Trigonal Ti3GaO6 from first principles

The starting structure is that of Ti2O3 (R-3c), with 1/4 of the Ti replaced by Ga in one ordered arrangement.

We optimised the atoms and lattice with plane-wave PBEsol in VASP, keeping the symmetry. For comparison we relaxed it with the machine-learned potential SevenNet-l3i5.

Computing times, on virtual CPUs of a shared server
Method | k-points | One run
PBEsol (VASP) | 8×8×8 | 4.4 min on 8 CPUs
SevenNet-l3i5 | n/a | 1.1 s on 1 CPU
One run is the wall time to compute the 10-atom cell from scratch, at fixed geometry with those k-points, plus any analysis of its bands, orbitals and charges, which differs between methods.

The density of states is a broadened average over interpolated bands, and can be 20% or more from the value at the Fermi level itself. PBEsol often misses the gap of magnetic compounds like this one. The spins were started parallel, and another order may lie lower.

The crystal is trigonal, R3 (No. 146, hexagonal axes), with a = 5.055 Å, c = 13.790 Å. Its sites are O 9b (0.3157, 0.0011, 0.2478), 9b (0.3579, 0.3307, 0.0844); Ti 3a (0, 0, 0.3461), 3a (0, 0, 0.1509), 3a (0, 0, 0.6525); Ga 3a (0, 0, 0.8537).

At 0 K, SevenNet-l3i5 finds no imaginary vibration in a supercell of 80 atoms.

Formation energy (eV/atom): PBEsol gives −2.690, SevenNet-l3i5 gives −2.586
Spin moment per atom (μB): PBEsol gives 0.07
Volume per atom (Å³): PBEsol gives 10.17, SevenNet-l3i5 gives 10.58
Bulk modulus (GPa): SevenNet-l3i5 gives 187
Density of states at E_F (states/eV per atom): PBEsol gives 0.62

It has no band gap in PBEsol, and the states at the Fermi level are mainly Ti d.